Relaxed structures: BAsO4

Hydrostatic pressure was applied to BAsO4. The atoms and the lattice relaxed at each pressure.

BAsO4 (I-4), relaxed in MS2 (GPAW):
{"group": "I-4", "cell": {"a": 4.498, "c": 6.786}, "sites": [["As", "2a", 0, 0, 0], ["B", "2d", 0, 0.5, 0.75], ["O", "8g", 0.1639, 0.2787, 0.8668]]}

BAsO4 (I-4), at 3 GPa, relaxed in r2SCAN (VASP):
{"group": "I-4", "cell": {"a": 4.387, "c": 6.811}, "sites": [["As", "2a", 0, 0, 0], ["B", "2d", 0, 0.5, 0.75], ["O", "8g", 0.1705, 0.2775, 0.8671]]}

BAsO4 (I-4), at 3 GPa, relaxed in PBEsol (Quantum ESPRESSO):
{"group": "I-4", "cell": {"a": 4.407, "c": 6.792}, "sites": [["As", "2a", 0, 0, 0], ["B", "2d", 0, 0.5, 0.75], ["O", "8g", 0.1753, 0.2806, 0.8664]]}

BAsO4 (I-4), at 3 GPa, relaxed in PBE (GPAW):
{"group": "I-4", "cell": {"a": 4.466, "c": 6.842}, "sites": [["As", "2a", 0, 0, 0], ["B", "2d", 0, 0.5, 0.75], ["O", "8g", 0.1693, 0.2793, 0.8665]]}

BAsO4 (I-4), at 3 GPa, relaxed in MS2 (GPAW):
{"group": "I-4", "cell": {"a": 4.393, "c": 6.767}, "sites": [["As", "2a", 0, 0, 0], ["B", "2d", 0, 0.5, 0.75], ["O", "8g", 0.1751, 0.2801, 0.8667]]}

BAsO4 (I-4), at 6 GPa, relaxed in r2SCAN (VASP):
{"group": "I-4", "cell": {"a": 4.288, "c": 6.824}, "sites": [["As", "2a", 0, 0, 0], ["B", "2d", 0, 0.5, 0.75], ["O", "8g", 0.1807, 0.2786, 0.8669]]}

BAsO4 (I-4), at 6 GPa, relaxed in PBEsol (Quantum ESPRESSO):
{"group": "I-4", "cell": {"a": 4.303, "c": 6.801}, "sites": [["As", "2a", 0, 0, 0], ["B", "2d", 0, 0.5, 0.75], ["O", "8g", 0.1859, 0.2819, 0.8662]]}

BAsO4 (I-4), at 6 GPa, relaxed in PBE (GPAW):
{"group": "I-4", "cell": {"a": 4.364, "c": 6.838}, "sites": [["As", "2a", 0, 0, 0], ["B", "2d", 0, 0.5, 0.75], ["O", "8g", 0.1797, 0.2806, 0.8663]]}

BAsO4 (I-4), at 6 GPa, relaxed in MS2 (GPAW):
{"group": "I-4", "cell": {"a": 4.297, "c": 6.773}, "sites": [["As", "2a", 0, 0, 0], ["B", "2d", 0, 0.5, 0.75], ["O", "8g", 0.1848, 0.2813, 0.8665]]}

BAsO4 (I-4), at 9 GPa, relaxed in r2SCAN (VASP):
{"group": "I-4", "cell": {"a": 4.194, "c": 6.862}, "sites": [["As", "2a", 0, 0, 0], ["B", "2d", 0, 0.5, 0.75], ["O", "8g", 0.1897, 0.2794, 0.8666]]}

BAsO4 (I-4), at 9 GPa, relaxed in PBEsol (Quantum ESPRESSO):
{"group": "I-4", "cell": {"a": 4.204, "c": 6.839}, "sites": [["As", "2a", 0, 0, 0], ["B", "2d", 0, 0.5, 0.75], ["O", "8g", 0.1952, 0.2829, 0.8659]]}

BAsO4 (I-4), at 9 GPa, relaxed in PBE (GPAW):
{"group": "I-4", "cell": {"a": 4.27, "c": 6.857}, "sites": [["As", "2a", 0, 0, 0], ["B", "2d", 0, 0.5, 0.75], ["O", "8g", 0.1889, 0.2816, 0.8661]]}

BAsO4 (I-4), at 9 GPa, relaxed in MS2 (GPAW):
{"group": "I-4", "cell": {"a": 4.206, "c": 6.803}, "sites": [["As", "2a", 0, 0, 0], ["B", "2d", 0, 0.5, 0.75], ["O", "8g", 0.1935, 0.2822, 0.8662]]}
